Magnetic moments of SrPrCo3O7 (P21)

The starting structure is that of CaLaAl3O7 (P21), with La replaced by Pr, Al replaced by Co, and Ca replaced by Sr.

VASP relaxed the atoms and the lattice in PBE+U, with PBE PAW potentials (O, Co, Sr_sv, Pr_3), a 520 eV cutoff, Gaussian smearing of 0.05 eV, U = 3.32 eV on Co d and 4×3×3 k-points along the computed cell's own vectors. r2SCAN was run once at that geometry, with no U, from the same starting spins. The spins are collinear and spin–orbit coupling is left out, so no moment has an orbital part. An atom's moment is the part within a sphere round it, so the atoms' moments needn't add up to the cell's. In a test, such moments on V to Ni lay typically 0.2 to 0.4 μB from measured ordered moments. In a test, a search of spin orders like the one below ended with antiparallel spins for three in four known antiferromagnets, and with parallel ones for seven in eight ferromagnets.

Computing times, on virtual CPUs of a shared server
Method | k-points | Work | Runs | Total CPU time
PBE+U (VASP) | 4×3×3 | 1 cell of 24 atoms, relaxed | 26 | 24 h
r2SCAN (VASP) | 4×3×3 | 1 cell of 24 atoms, fixed geometry | 1 | 81 min
A total includes any relaxation, mostly from another method's geometry, and further runs for band edges, spin states, other properties or references, whose cells and meshes can differ.

The 4f electrons of Pr are frozen in the core, as in Pr³⁺, so no computed moment includes theirs. By Hund's rules the free ion has 3.2 μB, from spin and orbit together, and a crystal's field can lower that. The PBE+U formation energy is against the pure elements, each relaxed by the same method but with no U on Co. It includes the fitted corrections of Wang et al. (2021) that the Materials Project uses: −0.687 eV for each O and −1.638 eV for each Co. In a test on known compounds, such values lay typically 0.05 eV per atom from measured enthalpies, and over 0.18 in one case of ten. It doesn't show whether the crystal is stable against other compounds.

The crystal is monoclinic, P21 (No. 4), with a = 5.339 Å, b = 7.996 Å, c = 8.109 Å, β = 91.7°. These and the sites are of the conventional cell, and the computed one has 24 atoms.

Element | Site | Position | Spin moment in PBE+U, without the 4f electrons of Pr (μB) | Spin moment in r2SCAN, without the 4f electrons of Pr (μB)
O | 2a | 0.7065, 0.4887, 0.2471 | 0.28 | 0.32
O | 2a | 0.1999, 0.6444, 0.1348 | 0.26 | 0.29
O | 2a | 0.1976, 0.3541, 0.3973 | 0.26 | 0.28
O | 2a | 0.6727, 0.1507, 0.3818 | −0.02 | −0.02
O | 2a | 0.2976, 0.3337, 0.8139 | −0.04 | −0.05
O | 2a | 0.3080, 0.0852, 0.0830 | 0.08 | 0.10
O | 2a | 0.2544, 0.9326, 0.4176 | −0.01 | −0.02
Co | 2a | 0.5281, 0.6397, 0.1018 | 2.93 | 2.85
Co | 2a | 0.5320, 0.3677, 0.3982 | 2.94 | 2.86
Co | 2a | 0.5113, 0.4955, 0.7370 | −2.90 | −2.81
Sr | 2a | 0.0183, 0.3463, 0.0720 | 0.00 | 0.00
Pr | 2a | 0.0015, 0.1615, 0.5888 | 0.00 | 0.00

Net spin moment of the 24-atom cell, without the 4f electrons of Pr: PBE+U gives 8.00 μB, r2SCAN gives 8.00 μB
Formation energy: PBE+U gives −2.149 eV/atom
Volume: PBE+U gives 14.42 Å³ per atom

In PBE+U the state given has antiparallel spins that don't cancel, and a gap at the computed k-points. Its spins started with sizes of 4 μB on Co. The crystal was first relaxed from a start with parallel spins, and two other patterns of signs were then tried at that geometry. The lower lay 119 meV per atom of Co below the first state, so it was relaxed in its turn and is the one given. The first had parallel spins, with a net moment of 24.00 μB for this cell. An order that wasn't tried may lie lower. The relaxation kept the symmetry of the atoms and their starting spins. Any distortions of under 0.02 Å were then averaged out.